Relaxed structures: ScInN2

In ScInN2, one N atom in 16 (next to 3 In and 3 Sc) was replaced by C, O or Si. All runs used one cell of 32 atoms, in which the atoms and the lattice relaxed.

C substituting for N (next to 3 In and 3 Sc) in ScInN2 (C2/c), 1 in 16, spin-polarized, relaxed in r2SCAN:
32
Lattice="-0.0164 -6.4668 -0.0201 -5.6159 3.219 -0.0072 3.717 -0.0234 -10.6413" pbc="T T T"
In 2.285 -4.09 -10.638
N 3.222 -5.783 -9.351
N 0.478 -0.827 -9.382
N 0.386 -4.091 -9.325
N 3.231 -2.453 -9.313
In 1.359 -2.436 -7.977
In -1.42 -0.87 -8.028
Sc 1.385 0.783 -7.987
Sc -1.434 2.381 -8.013
N -3.294 -0.868 -6.669
N -0.441 0.783 -6.69
N -3.271 2.495 -6.659
C -0.504 -2.448 -6.649
In -2.345 0.803 -5.36
In 0.423 -4.05 -5.301
Sc -2.374 -2.442 -5.318
Sc 0.463 -0.807 -5.301
N 1.378 -5.732 -4.003
N -1.479 -4.061 -3.952
N -1.378 -0.812 -4.024
N -4.208 0.818 -3.979
Sc -0.502 -5.658 -2.67
Sc -3.295 -4.06 -2.682
In -3.279 -0.829 -2.692
In -0.493 -2.416 -2.646
N -2.304 0.799 -1.374
N 0.45 -4.062 -1.342
N -2.395 -2.433 -1.314
N 0.459 -0.722 -1.332
Sc -4.223 -2.441 -0.03
Sc -1.419 -0.811 -0.01
In -4.21 0.808 -0.04

O substituting for N (next to 3 In and 3 Sc) in ScInN2 (C2/c), 1 in 16, relaxed in r2SCAN:
32
Lattice="0.0074 -6.4689 0.0158 -5.6248 3.2409 -0.0182 3.7279 0.0217 -10.5899" pbc="T T T"
In 2.32 -4.029 -10.571
Sc -0.483 -2.402 -10.586
N 0.477 -0.783 -9.272
N -2.347 0.879 -9.288
N 0.423 -3.996 -9.208
N -2.347 -2.47 -9.248
In 1.428 -2.385 -7.953
In -1.424 -0.766 -8.006
Sc -1.443 2.43 -7.989
Sc 1.387 0.817 -7.945
N 2.333 -4.037 -6.615
O -0.55 -2.412 -6.584
N 2.315 -0.725 -6.62
N -0.456 0.825 -6.648
Sc -2.376 -2.443 -5.25
Sc 0.47 -0.778 -5.265
In -2.346 0.831 -5.324
In 0.48 -4.093 -5.236
N -1.429 -4.022 -3.969
N -4.209 -2.516 -3.983
N 1.38 -2.413 -3.992
N -1.382 -0.806 -4.009
In -3.269 -0.811 -2.668
Sc -0.471 0.8 -2.651
Sc -3.272 -4.026 -2.622
In -0.477 -2.408 -2.621
N -2.313 0.814 -1.354
N -2.373 -2.422 -1.295
N -5.149 -0.817 -1.332
N -5.155 2.519 -1.336
Sc -1.405 -0.782 -0.027
In -4.202 0.836 -0.043

Si substituting for N (next to 3 In and 3 Sc) in ScInN2 (C2/c), 1 in 16, spin-polarized, relaxed in r2SCAN:
32
Lattice="-0.0446 -6.5319 -0.0533 -5.6721 3.2271 0.0029 3.7517 -0.0614 -10.8365" pbc="T T T"
N 3.205 -5.897 -9.604
N 0.35 -4.213 -9.585
N 3.237 -2.518 -9.558
N 0.452 -0.88 -9.645
In 1.451 -2.511 -8.28
In -1.481 -0.869 -8.321
Sc -1.53 2.284 -8.28
Sc 1.337 -5.772 -8.109
Si -0.464 -2.516 -6.806
N -3.315 -0.959 -6.799
N -0.447 0.735 -6.81
N -3.253 2.508 -6.758
In -2.381 0.775 -5.5
In 0.448 -4.182 -5.272
Sc -2.525 -2.512 -5.343
Sc 0.469 -0.756 -5.233
N -1.405 -0.815 -4.064
N -1.534 -4.137 -3.985
N -4.3 -2.562 -4.043
N -4.232 0.815 -3.988
Sc -0.551 -5.714 -2.694
Sc -3.333 -4.142 -2.721
In -0.519 -2.453 -2.697
In -3.301 -0.836 -2.716
N 0.431 -4.102 -1.393
N -2.44 -2.471 -1.355
N 0.451 -0.738 -1.362
N -2.319 0.796 -1.405
In -1.483 -4.139 -0.053
Sc -4.282 -2.498 -0.059
In -4.246 0.802 -0.09
Sc -1.478 -0.793 -0.048
